Relaxed structures: Ba3Nb2O8

Biaxial strain was applied to Ba3Nb2O8 in the (0001) plane. Positive strain is tensile. The atoms and the rest of the lattice relaxed, so that the only stress is the imposed one.

Ba3Nb2O8 (R-3m), -0.8% biaxial strain in the (0001) plane, relaxed in r2SCAN:
{"group": "R-3m", "cell": {"a": 6.013, "c": 21.478}, "sites": [["Ba", "3a", 0, 0, 0], ["Ba", "6c", 0, 0, 0.1997], ["Nb", "6c", 0, 0, 0.4054], ["O", "6c", 0, 0, 0.3198], ["O", "18h", 0.0008, 0.5004, 0.7679]]}

Ba3Nb2O8 (R-3m), -0.8% biaxial strain in the (0001) plane, relaxed in PBEsol:
{"group": "R-3m", "cell": {"a": 5.962, "c": 21.29}, "sites": [["Ba", "3a", 0, 0, 0], ["Ba", "6c", 0, 0, 0.1995], ["Nb", "6c", 0, 0, 0.4054], ["O", "6c", 0, 0, 0.3192], ["O", "18h", 0.0034, 0.5017, 0.7681]]}

Ba3Nb2O8 (R-3m), -1.6% biaxial strain in the (0001) plane, relaxed in r2SCAN:
{"group": "R-3m", "cell": {"a": 5.965, "c": 21.598}, "sites": [["Ba", "3a", 0, 0, 0], ["Ba", "6c", 0, 0, 0.2001], ["Nb", "6c", 0, 0, 0.4052], ["O", "6c", 0, 0, 0.3199], ["O", "18h", 0.0022, 0.5011, 0.768]]}

Ba3Nb2O8 (R-3m), -1.6% biaxial strain in the (0001) plane, relaxed in PBEsol:
{"group": "R-3m", "cell": {"a": 5.914, "c": 21.411}, "sites": [["Ba", "3a", 0, 0, 0], ["Ba", "6c", 0, 0, 0.2], ["Nb", "6c", 0, 0, 0.4052], ["O", "6c", 0, 0, 0.3193], ["O", "18h", 0.0048, 0.5024, 0.7682]]}

Ba3Nb2O8 (R-3m), -2.4% biaxial strain in the (0001) plane, relaxed in r2SCAN:
{"group": "R-3m", "cell": {"a": 5.916, "c": 21.721}, "sites": [["Ba", "3a", 0, 0, 0], ["Ba", "6c", 0, 0, 0.2005], ["Nb", "6c", 0, 0, 0.4049], ["O", "6c", 0, 0, 0.3199], ["O", "18h", 0.0036, 0.5018, 0.7681]]}

Ba3Nb2O8 (R-3m), -2.4% biaxial strain in the (0001) plane, relaxed in PBEsol:
{"group": "R-3m", "cell": {"a": 5.866, "c": 21.535}, "sites": [["Ba", "3a", 0, 0, 0], ["Ba", "6c", 0, 0, 0.2004], ["Nb", "6c", 0, 0, 0.4049], ["O", "6c", 0, 0, 0.3193], ["O", "18h", 0.0062, 0.5031, 0.7683]]}

Ba3Nb2O8 (R-3m), -2.4% biaxial strain in the (0001) plane, other dimensions held, relaxed in r2SCAN:
{"group": "R-3m", "cell": {"a": 5.916, "c": 21.362}, "sites": [["Ba", "3a", 0, 0, 0], ["Ba", "6c", 0, 0, 0.1999], ["Nb", "6c", 0, 0, 0.4053], ["O", "6c", 0, 0, 0.3193], ["O", "18h", 0.0041, 0.5021, 0.7684]]}

Ba3Nb2O8 (R-3m), -2.4% biaxial strain in the (0001) plane, other dimensions held, relaxed in PBEsol:
{"group": "R-3m", "cell": {"a": 5.866, "c": 21.172}, "sites": [["Ba", "3a", 0, 0, 0], ["Ba", "6c", 0, 0, 0.1998], ["Nb", "6c", 0, 0, 0.4054], ["O", "6c", 0, 0, 0.3187], ["O", "18h", 0.0068, 0.5034, 0.7686]]}
